Relaxed structures: TiGe2

In TiGe2, a fraction x of the Ti atoms was replaced by Mo. Every composition used one cell of 12 atoms with 4 of these sites, and the atoms and the lattice relaxed.

TiGe2 (Pnma), relaxed in TPSS (VASP):
{"group": "Pnma", "cell": {"a": 6.028, "b": 3.66, "c": 8.862}, "sites": [["Ge", "4c", 0.1274, 0.25, 0.1919], ["Ge", "4c", 0.1368, 0.25, 0.5619], ["Ti", "4c", 0.1783, 0.25, 0.8717]]}

Ti3MoGe8 (Pm), relaxed in r2SCAN (VASP):
{"group": "Pm", "cell": {"a": 6.327, "b": 3.523, "c": 8.925, "beta": 93.92}, "sites": [["Ge", "1a", 0.3571, 0, 0.9537], ["Ge", "1a", 0.4159, 0, 0.3589], ["Ge", "1a", 0.8719, 0, 0.5468], ["Ge", "1a", 0.899, 0, 0.168], ["Ge", "1b", 0.0931, 0.5, 0.8292], ["Ge", "1b", 0.1353, 0.5, 0.4515], ["Ge", "1b", 0.5918, 0.5, 0.6296], ["Ge", "1b", 0.6336, 0.5, 0.0495], ["Mo", "1b", 0.7321, 0.5, 0.3401], ["Ti", "1a", 0.271, 0, 0.6648], ["Ti", "1a", 0.7798, 0, 0.8467], ["Ti", "1b", 0.2193, 0.5, 0.1613]]}

Ti3MoGe8 (Pm), relaxed in PBEsol (GPAW):
{"group": "Pm", "cell": {"a": 6.285, "b": 3.511, "c": 8.842, "beta": 94.34}, "sites": [["Ge", "1a", 0.3568, 0, 0.9532], ["Ge", "1a", 0.4173, 0, 0.3586], ["Ge", "1a", 0.8717, 0, 0.5483], ["Ge", "1a", 0.9038, 0, 0.1723], ["Ge", "1b", 0.0889, 0.5, 0.8247], ["Ge", "1b", 0.1358, 0.5, 0.4508], ["Ge", "1b", 0.5896, 0.5, 0.6316], ["Ge", "1b", 0.6331, 0.5, 0.0494], ["Mo", "1b", 0.7312, 0.5, 0.3404], ["Ti", "1a", 0.273, 0, 0.6637], ["Ti", "1a", 0.781, 0, 0.8482], ["Ti", "1b", 0.2178, 0.5, 0.1589]]}

TiMoGe4 (Pmn21), relaxed in r2SCAN (VASP):
{"group": "Pmn2_1", "cell": {"a": 3.444, "b": 6.454, "c": 8.752}, "sites": [["Ge", "2a", 0, 0.3109, 0.3629], ["Ge", "2a", 0, 0.3833, 0.9564], ["Ge", "2a", 0, 0.8261, 0.1316], ["Ge", "2a", 0, 0.8808, 0.5433], ["Mo", "2a", 0, 0.9997, 0.8314], ["Ti", "2a", 0, 0.4964, 0.6744]]}

TiMoGe4 (Pmn21), relaxed in PBEsol (GPAW):
{"group": "Pmn2_1", "cell": {"a": 3.408, "b": 6.438, "c": 8.707}, "sites": [["Ge", "2a", 0, 0.3078, 0.363], ["Ge", "2a", 0, 0.3842, 0.9554], ["Ge", "2a", 0, 0.8221, 0.132], ["Ge", "2a", 0, 0.8816, 0.5445], ["Mo", "2a", 0, 0.0013, 0.8311], ["Ti", "2a", 0, 0.4972, 0.674]]}

TiMoGe4 (Pmn21), relaxed in TPSS (VASP):
{"group": "Pmn2_1", "cell": {"a": 3.424, "b": 6.494, "c": 8.765}, "sites": [["Ge", "2a", 0, 0.3072, 0.3624], ["Ge", "2a", 0, 0.3839, 0.9551], ["Ge", "2a", 0, 0.8212, 0.1323], ["Ge", "2a", 0, 0.8819, 0.5449], ["Mo", "2a", 0, 0.0013, 0.8314], ["Ti", "2a", 0, 0.4974, 0.6739]]}

TiMo3Ge8 (Pm), relaxed in r2SCAN (VASP):
{"group": "Pm", "cell": {"a": 6.398, "b": 3.444, "c": 8.681, "beta": 90.09}, "sites": [["Ge", "1a", 0.0666, 0, 0.1311], ["Ge", "1a", 0.133, 0, 0.5411], ["Ge", "1a", 0.5671, 0, 0.3661], ["Ge", "1a", 0.6363, 0, 0.9579], ["Ge", "1b", 0.3682, 0.5, 0.0424], ["Ge", "1b", 0.4242, 0.5, 0.6332], ["Ge", "1b", 0.8674, 0.5, 0.4542], ["Ge", "1b", 0.9357, 0.5, 0.8714], ["Mo", "1a", 0.2495, 0, 0.8311], ["Mo", "1b", 0.251, 0.5, 0.3283], ["Mo", "1b", 0.752, 0.5, 0.1708], ["Ti", "1a", 0.7491, 0, 0.6724]]}

MoGe2 (Pnma), relaxed in TPSS (VASP):
{"group": "Pnma", "cell": {"a": 6.37, "b": 3.454, "c": 8.613}, "sites": [["Ge", "4c", 0.0608, 0.25, 0.1325], ["Ge", "4c", 0.1364, 0.25, 0.5412], ["Mo", "4c", 0.2491, 0.75, 0.3285]]}
